Relaxed structures: Ga5AlN6

A uniaxial stress strained Ga5AlN6 along [11-20]. Positive strain is tensile. The atoms and the rest of the lattice relaxed, so that the only stress is the imposed one.

Ga5AlN6 (P3m1), -1% uniaxial strain along [11-20], relaxed in PBEsol (VASP):
{"group": "Cm", "cell": {"a": 5.507, "b": 3.138, "c": 15.489, "beta": 90.0}, "sites": [["Al", "2a", 0.0003, 0, 0.5006], ["Ga", "2a", 0.0004, 0, 0.8323], ["Ga", "2a", 0.0005, 0, 0.1681], ["Ga", "2a", 0.3328, 0, 0.6643], ["Ga", "2a", 0.3329, 0, 0.0002], ["Ga", "2a", 0.333, 0, 0.3359], ["N", "2a", 0.0012, 0, 0.7063], ["N", "2a", 0.0013, 0, 0.042], ["N", "2a", 0.0014, 0, 0.3783], ["N", "2a", 0.332, 0, 0.8741], ["N", "2a", 0.3321, 0, 0.2099], ["N", "2a", 0.3321, 0, 0.538]]}

Ga5AlN6 (P3m1), -0.5% uniaxial strain along [11-20], relaxed in PBEsol (VASP):
{"group": "Cm", "cell": {"a": 5.499, "b": 3.154, "c": 15.477, "beta": 90.0}, "sites": [["Al", "2a", 0.0001, 0, 0.5007], ["Ga", "2a", 0.0002, 0, 0.8324], ["Ga", "2a", 0.0002, 0, 0.1681], ["Ga", "2a", 0.3331, 0, 0.6644], ["Ga", "2a", 0.3332, 0, 0.0003], ["Ga", "2a", 0.3332, 0, 0.3359], ["N", "2a", 0.0006, 0, 0.7062], ["N", "2a", 0.0007, 0, 0.0419], ["N", "2a", 0.0007, 0, 0.3783], ["N", "2a", 0.3327, 0, 0.8741], ["N", "2a", 0.3327, 0, 0.5379], ["N", "2a", 0.3327, 0, 0.2098]]}

Ga5AlN6 (P3m1), +0.5% uniaxial strain along [11-20], relaxed in PBEsol (VASP):
{"group": "Cm", "cell": {"a": 5.481, "b": 3.186, "c": 15.451, "beta": 90.0}, "sites": [["Al", "2a", 0.0001, 0, 0.5008], ["Ga", "2a", 0.0002, 0, 0.8326], ["Ga", "2a", 0.0002, 0, 0.1683], ["Ga", "2a", 0.1664, 0.5, 0.6645], ["Ga", "2a", 0.1665, 0.5, 0.0004], ["Ga", "2a", 0.1665, 0.5, 0.3361], ["N", "2a", 0.0006, 0, 0.7061], ["N", "2a", 0.0007, 0, 0.0418], ["N", "2a", 0.0007, 0, 0.3781], ["N", "2a", 0.166, 0.5, 0.8739], ["N", "2a", 0.166, 0.5, 0.5378], ["N", "2a", 0.166, 0.5, 0.2096]]}

Ga5AlN6 (P3m1), +1% uniaxial strain along [11-20], relaxed in PBEsol (VASP):
{"group": "Cm", "cell": {"a": 5.472, "b": 3.202, "c": 15.438, "beta": 90.0}, "sites": [["Al", "2a", 0.0003, 0, 0.5009], ["Ga", "2a", 0.0003, 0, 0.8326], ["Ga", "2a", 0.0004, 0, 0.1684], ["Ga", "2a", 0.1662, 0.5, 0.6646], ["Ga", "2a", 0.1663, 0.5, 0.0005], ["Ga", "2a", 0.1664, 0.5, 0.3362], ["N", "2a", 0.0013, 0, 0.706], ["N", "2a", 0.0014, 0, 0.0417], ["N", "2a", 0.0014, 0, 0.378], ["N", "2a", 0.1653, 0.5, 0.8738], ["N", "2a", 0.1654, 0.5, 0.2096], ["N", "2a", 0.1654, 0.5, 0.5377]]}

Ga5AlN6 (P3m1), +1% uniaxial strain along [11-20], other dimensions held, relaxed in PBEsol (VASP):
{"group": "Cm", "cell": {"a": 5.491, "b": 3.202, "c": 15.463, "beta": 90.0}, "sites": [["Al", "2a", 0.0002, 0, 0.5009], ["Ga", "2a", 0.0003, 0, 0.8326], ["Ga", "2a", 0.0003, 0, 0.1684], ["Ga", "2a", 0.1663, 0.5, 0.6646], ["Ga", "2a", 0.1664, 0.5, 0.0005], ["Ga", "2a", 0.1664, 0.5, 0.3362], ["N", "2a", 0.0009, 0, 0.706], ["N", "2a", 0.001, 0, 0.0417], ["N", "2a", 0.001, 0, 0.378], ["N", "2a", 0.1657, 0.5, 0.8738], ["N", "2a", 0.1657, 0.5, 0.2096], ["N", "2a", 0.1657, 0.5, 0.5377]]}
